Relaxed structures from a DFT study of interstitial Mo in Al2O3 (R-3c)

They can include metastable forms and reference structures, such as a clean host or a free molecule. Learned potentials proposed many of the starting structures, and made any amorphous part.

A periodic cell (Al32MoO48, charge -4), relaxed in HSE06:
81
Lattice="-4.7595 -8.2436 0 -9.5189 0 0 -4.7595 -2.7479 -8.6638" pbc="T T T"
Mo -16.61 -6.969 -8.582
Al -9.598 -8.295 -8.434
Al -11.968 -4.062 -8.386
Al -7.141 -4.07 -8.38
Al -14.551 -8.146 -7.945
O -13.375 -9.615 -7.572
O -11.232 -8.329 -7.58
O -9.042 -6.741 -7.618
O -11.047 -5.432 -7.577
O -8.813 -4.231 -7.56
O -6.399 -2.573 -7.626
O -8.703 -9.613 -7.539
O -13.537 -4.153 -7.516
O -11.139 -2.603 -7.504
O -13.484 -6.69 -7.45
O -6.272 -5.299 -7.351
Al -11.87 -6.829 -6.714
Al -4.788 -2.716 -6.731
Al -9.477 -2.795 -6.562
Al -16.711 -9.54 -6.393
Al -11.892 -9.604 -6.281
O -15.226 -8.454 -6.307
Al -6.854 -6.972 -6.343
Al -9.471 -5.548 -6.266
Al -14.218 -5.403 -6.288
O -7.848 -2.828 -5.579
O -12.821 -2.687 -5.452
O -10.244 -9.687 -5.408
O -12.628 -8.147 -5.376
O -10.453 -6.896 -5.426
O -7.85 -5.688 -5.389
O -12.602 -5.583 -5.39
O -10.234 -4.168 -5.414
O -5.408 -3.937 -5.382
O -7.884 -8.151 -5.313
O -15.094 -6.575 -5.123
O -9.985 -1.875 -5.08
Al -14.35 -8.377 -4.689
Al -11.884 -4.069 -4.701
Al -7.061 -4.135 -4.689
Al -9.532 -8.218 -4.556
Al -11.945 -6.883 -4.08
Al -4.725 -2.721 -4.084
Al -7.118 -6.799 -3.922
Al -9.527 -2.86 -3.69
O -8.322 -4.196 -3.471
O -11.425 -2.734 -3.392
O -10.99 -8.26 -3.282
O -6.211 -8.249 -3.252
O -11.154 -5.422 -3.303
O -3.832 -4.133 -3.268
O -13.518 -6.998 -3.173
O -8.784 -6.97 -3.24
O -6.339 -5.353 -3.194
O -6.33 -2.792 -3.221
O -4.06 -1.23 -3.226
O -8.755 -1.269 -3.105
Al -4.741 -5.484 -2.407
Al -7.118 -1.365 -2.357
Al -2.413 -1.326 -2.37
Al -9.517 -5.518 -2.278
Al -11.715 -4.071 -2.187
O -9.871 -3.703 -2.11
Al -9.521 -8.286 -1.95
Al -7.12 -4.102 -1.995
Al -14.261 -8.224 -1.903
O -10.246 -6.881 -1.241
O -8.045 -5.444 -1.155
O -7.891 -8.31 -1.094
O -5.597 -6.778 -1.087
O -13.024 -5.611 -1.093
O -5.526 -4.206 -1.1
O -7.847 -2.631 -1.057
O -3.218 -2.504 -1.058
O -10.481 -1.345 -1.077
O -5.71 -1.344 -1.063
O -12.616 -8.32 -1.021
Al -9.649 -3.02 -0.482
Al -11.792 -6.757 -0.346
Al -7.257 -6.801 -0.245
Al -4.862 -2.724 -0.217

A periodic cell (Al32MoO48, charge +3, net moment 3 μB), relaxed in HSE06:
81
Lattice="-4.7595 -8.2436 0 -9.5189 0 0 -4.7595 -2.7479 -8.6638" pbc="T T T"
Al -16.622 -9.613 -8.546
Al -14.224 -8.183 -8.36
Al -9.504 -8.239 -8.42
Al -11.85 -4.128 -8.426
Al -7.113 -4.107 -8.415
O -13.353 -9.617 -7.636
O -11.139 -8.366 -7.624
O -8.726 -6.765 -7.631
O -13.522 -6.7 -7.626
O -10.916 -5.489 -7.644
O -6.186 -5.469 -7.574
O -13.515 -4.182 -7.632
O -8.767 -4.228 -7.595
O -6.375 -2.617 -7.605
O -8.582 -9.578 -7.522
O -15.848 -8.351 -7.517
O -11.154 -2.666 -7.512
Al -11.858 -6.853 -6.95
Al -7.103 -6.846 -6.743
Al -9.463 -2.751 -6.742
Al -4.742 -2.743 -6.74
Al -11.862 -9.624 -6.298
Al -14.264 -5.471 -6.287
Al -9.465 -5.482 -6.283
Al -16.618 -9.631 -6.1
O -12.646 -8.134 -5.529
O -10.383 -6.904 -5.522
O -12.584 -5.572 -5.541
O -8.025 -2.725 -5.459
O -14.966 -9.748 -5.391
O -10.232 -9.713 -5.415
O -7.8 -8.123 -5.426
O -15.137 -6.852 -5.406
O -7.837 -5.609 -5.421
O -10.211 -4.037 -5.389
O -5.444 -3.995 -5.43
O -12.804 -2.748 -5.39
Al -14.255 -8.259 -4.605
Al -9.441 -8.257 -4.646
Al -11.887 -4.121 -4.605
Al -7.099 -4.097 -4.623
Al -11.879 -6.881 -4.515
Al -7.085 -6.865 -4.124
Al -4.722 -2.757 -4.102
Al -9.483 -2.722 -4.116
O -11.079 -8.162 -3.26
O -6.159 -8.235 -3.267
O -8.727 -7.128 -3.317
O -13.43 -6.935 -3.257
O -11.299 -5.548 -3.336
O -6.407 -5.377 -3.263
O -8.46 -3.969 -3.298
O -6.332 -2.852 -3.26
O -4.015 -1.283 -3.262
O -8.758 -1.219 -3.256
O -3.803 -4.131 -3.24
O -11.137 -2.904 -3.246
Al -7.119 -1.445 -2.456
Mo -9.449 -5.466 -2.421
Al -4.805 -5.453 -2.45
Al -2.344 -1.368 -2.43
Al -11.91 -6.887 -2.203
Al -14.325 -8.27 -1.929
Al -9.421 -8.328 -1.943
Al -7.064 -4.077 -1.94
Al -11.906 -4.016 -1.903
O -7.821 -8.338 -1.104
O -12.599 -8.207 -1.115
O -10.383 -6.871 -1.117
O -5.425 -6.736 -1.117
O -12.664 -5.578 -1.122
O -5.408 -4.238 -1.103
O -7.834 -2.583 -1.103
O -3.096 -2.588 -1.091
O -10.428 -1.37 -1.1
O -5.677 -1.356 -1.115
O -7.963 -5.437 -1.02
O -10.286 -4.181 -1.018
Al -7.088 -6.875 -0.255
Al -4.721 -2.729 -0.255
Al -9.494 -2.695 -0.243

A periodic cell (Al32MoO48, charge -4), relaxed in DD-RSH-CAM:
81
Lattice="-4.7595 -8.2436 0 -9.5189 0 0 -4.7595 -2.7479 -8.6638" pbc="T T T"
Mo -16.605 -6.954 -8.598
Al -9.599 -8.298 -8.424
Al -11.977 -4.056 -8.38
Al -7.153 -4.067 -8.364
Al -14.547 -8.12 -7.899
O -13.376 -9.596 -7.573
O -11.231 -8.326 -7.577
O -9.034 -6.732 -7.632
O -11.054 -5.432 -7.582
O -6.397 -2.569 -7.631
O -8.705 -9.608 -7.519
O -8.828 -4.227 -7.543
O -13.529 -4.141 -7.495
O -11.147 -2.594 -7.493
O -13.484 -6.709 -7.401
O -6.295 -5.288 -7.331
Al -11.868 -6.823 -6.707
Al -4.794 -2.714 -6.722
Al -9.476 -2.792 -6.56
Al -16.732 -9.554 -6.381
Al -11.889 -9.597 -6.29
O -15.259 -8.469 -6.298
Al -6.869 -6.974 -6.337
Al -9.475 -5.548 -6.268
Al -14.223 -5.402 -6.303
O -7.839 -2.822 -5.609
O -10.243 -9.688 -5.409
O -12.635 -8.156 -5.359
O -10.457 -6.899 -5.435
O -7.857 -5.691 -5.386
O -12.605 -5.585 -5.386
O -10.236 -4.172 -5.408
O -5.403 -3.934 -5.377
O -12.82 -2.688 -5.431
O -7.898 -8.148 -5.323
O -15.109 -6.585 -5.132
O -9.963 -1.883 -5.075
Al -14.363 -8.392 -4.702
Al -11.886 -4.081 -4.705
Al -7.061 -4.131 -4.734
Al -9.536 -8.217 -4.557
Al -11.96 -6.894 -4.08
Al -4.719 -2.722 -4.074
Al -7.105 -6.791 -3.916
Al -9.515 -2.863 -3.694
O -8.269 -4.14 -3.495
O -11.413 -2.738 -3.372
O -10.988 -8.262 -3.284
O -6.209 -8.25 -3.257
O -8.779 -6.97 -3.25
O -11.166 -5.441 -3.307
O -3.817 -4.133 -3.259
O -13.516 -6.991 -3.154
O -6.323 -5.358 -3.192
O -6.299 -2.775 -3.202
O -4.053 -1.226 -3.221
O -8.754 -1.271 -3.093
Al -4.736 -5.477 -2.393
Al -7.115 -1.37 -2.357
Al -2.414 -1.326 -2.358
Al -9.509 -5.561 -2.276
Al -11.693 -4.093 -2.211
O -9.859 -3.767 -2.157
Al -7.104 -4.102 -2.024
Al -9.522 -8.302 -1.949
Al -14.258 -8.217 -1.91
O -10.254 -6.894 -1.263
O -8.034 -5.449 -1.186
O -7.893 -8.299 -1.094
O -5.592 -6.777 -1.077
O -13.035 -5.607 -1.069
O -5.528 -4.205 -1.101
O -7.861 -2.637 -1.067
O -10.481 -1.349 -1.095
O -5.722 -1.34 -1.054
O -12.615 -8.317 -1.015
O -3.227 -2.474 -1.019
Al -9.657 -3.013 -0.578
Al -11.785 -6.748 -0.36
Al -7.258 -6.794 -0.253
Al -4.875 -2.723 -0.216

A periodic cell (Al32MoO48, charge +3, net moment 3 μB), relaxed in DD-RSH-CAM:
81
Lattice="-4.7595 -8.2436 0 -9.5189 0 0 -4.7595 -2.7479 -8.6638" pbc="T T T"
Al -14.317 -8.259 -8.411
Al -9.544 -8.298 -8.421
Al -11.946 -4.118 -8.411
O -8.607 -9.624 -7.566
O -15.942 -8.402 -7.576
O -11.206 -8.411 -7.559
O -8.757 -6.809 -7.643
O -13.63 -6.749 -7.56
O -11.069 -5.553 -7.642
O -11.214 -2.649 -7.561
O -13.359 -9.633 -7.549
O -6.376 -5.408 -7.535
O -13.609 -4.255 -7.547
O -8.645 -4.122 -7.532
O -6.441 -2.79 -7.542
Al -7.13 -6.978 -6.764
Al -11.974 -6.916 -6.719
Al -9.616 -2.659 -6.718
Al -4.711 -2.723 -6.735
Al -7.122 -4.102 -6.46
Al -16.694 -9.623 -6.238
Al -11.918 -9.547 -6.208
Al -14.232 -5.539 -6.215
Mo -9.587 -5.522 -6.242
O -10.278 -9.773 -5.409
O -15.022 -9.711 -5.404
O -12.706 -8.143 -5.404
O -7.9 -8.084 -5.422
O -10.582 -7.022 -5.358
O -15.236 -6.863 -5.426
O -12.633 -5.617 -5.4
O -5.612 -4.058 -5.414
O -12.884 -2.755 -5.398
O -7.954 -2.835 -5.41
O -7.734 -5.437 -5.332
O -10.315 -3.859 -5.343
Al -14.316 -8.237 -4.562
Al -9.555 -8.268 -4.546
Al -11.955 -4.123 -4.537
Al -7.16 -4.112 -4.15
Al -7.148 -6.869 -4.062
Al -4.784 -2.729 -4.061
Al -11.937 -6.894 -4.041
Al -9.602 -2.736 -4.016
O -6.233 -8.244 -3.276
O -8.824 -6.954 -3.272
O -3.898 -4.134 -3.257
O -4.071 -1.24 -3.274
O -11.01 -8.267 -3.202
O -13.592 -6.999 -3.232
O -11.203 -5.377 -3.24
O -11.241 -2.864 -3.236
O -8.811 -1.278 -3.247
O -6.453 -5.413 -3.128
O -8.649 -4.09 -3.146
O -6.396 -2.859 -3.141
Al -2.421 -1.359 -2.564
Al -9.572 -5.509 -2.381
Al -4.773 -5.52 -2.379
Al -7.177 -1.37 -2.368
Al -14.297 -8.249 -1.922
Al -9.576 -8.241 -1.921
Al -11.935 -4.144 -1.92
Al -7.18 -4.141 -1.714
O -12.66 -8.38 -1.06
O -7.886 -8.332 -1.146
O -10.271 -6.762 -1.07
O -12.857 -5.523 -1.091
O -3.189 -2.64 -1.142
O -10.463 -1.411 -1.135
O -5.525 -6.808 -1.032
O -8.123 -5.5 -1.018
O -5.518 -4.296 -1.039
O -10.308 -4.226 -1.034
O -7.897 -2.629 -1.04
O -5.687 -1.381 -1.031
Al -11.925 -6.885 -0.251
Al -4.815 -2.815 -0.311
Al -7.19 -6.863 -0.237
Al -9.531 -2.751 -0.244
Al -2.417 -1.379 -0.116

A periodic cell (Al32MoO48, charge +5, atomic moments summing to 0.9 μB), relaxed in r2SCAN:
81
Lattice="-4.7595 -8.2436 0 -9.5189 0 0 -4.7595 -2.7479 -8.6638" pbc="T T T"
Al -14.249 -8.279 -8.431
Al -9.511 -8.323 -8.425
Al -7.075 -4.125 -8.423
O -13.305 -9.594 -7.565
O -15.884 -8.451 -7.562
O -8.694 -6.802 -7.59
O -13.571 -6.748 -7.563
O -8.827 -4.243 -7.568
O -6.418 -2.65 -7.556
O -8.548 -9.663 -7.539
O -11.118 -8.372 -7.539
O -11.105 -5.457 -7.545
O -6.177 -5.499 -7.547
O -13.404 -4.19 -7.544
O -11.158 -2.823 -7.537
Al -11.987 -6.994 -6.787
Al -6.998 -6.959 -6.744
Al -4.814 -2.723 -6.743
Al -9.442 -2.645 -6.739
Al -11.919 -4.126 -6.47
Al -16.653 -9.57 -6.209
Al -11.862 -9.638 -6.226
Mo -9.416 -5.593 -6.236
Al -14.335 -5.532 -6.207
O -15.001 -9.779 -5.411
O -10.188 -9.759 -5.396
O -12.595 -8.109 -5.398
O -7.849 -8.11 -5.402
O -15.178 -6.914 -5.393
O -10.424 -6.872 -5.409
O -7.742 -5.586 -5.42
O -12.592 -5.497 -5.413
O -10.392 -4.063 -5.363
O -5.44 -4.009 -5.406
O -12.691 -2.849 -5.39
O -8.079 -2.787 -5.413
Al -14.262 -8.277 -4.558
Al -9.437 -8.332 -4.495
Al -7.087 -4.092 -4.52
Al -11.903 -4.145 -4.15
Al -4.751 -2.785 -4.051
Al -11.923 -6.928 -3.995
Al -7.071 -6.92 -4.003
Al -9.495 -2.741 -4.025
O -10.918 -8.265 -3.285
O -8.759 -7.003 -3.254
O -8.602 -4.164 -3.276
O -6.395 -2.89 -3.26
O -8.767 -1.256 -3.278
O -6.182 -8.292 -3.225
O -13.557 -6.978 -3.249
O -11.168 -5.464 -3.166
O -6.393 -5.396 -3.235
O -3.974 -1.315 -3.244
O -3.848 -4.114 -3.128
O -11.11 -2.891 -3.129
Al -7.116 -1.389 -2.574
Al -9.484 -5.534 -2.379
Al -4.766 -5.528 -2.371
Al -2.343 -1.388 -2.368
Al -14.271 -8.258 -1.917
Al -9.472 -8.249 -1.908
Al -7.138 -4.168 -1.917
Al -11.873 -4.155 -1.715
O -12.585 -8.336 -1.158
O -5.648 -1.42 -1.154
O -7.846 -8.393 -1.057
O -5.471 -6.785 -1.06
O -8.046 -5.52 -1.067
O -7.888 -2.664 -1.145
O -10.225 -6.818 -1.043
O -12.827 -5.52 -1.022
O -10.222 -4.292 -1.029
O -5.502 -4.255 -1.031
O -3.061 -2.645 -1.011
O -10.387 -1.388 -1.031
Al -4.727 -2.77 -0.39
Al -11.888 -6.878 -0.251
Al -9.508 -2.801 -0.255
Al -7.124 -6.895 -0.247
Al -7.138 -1.383 -0.127
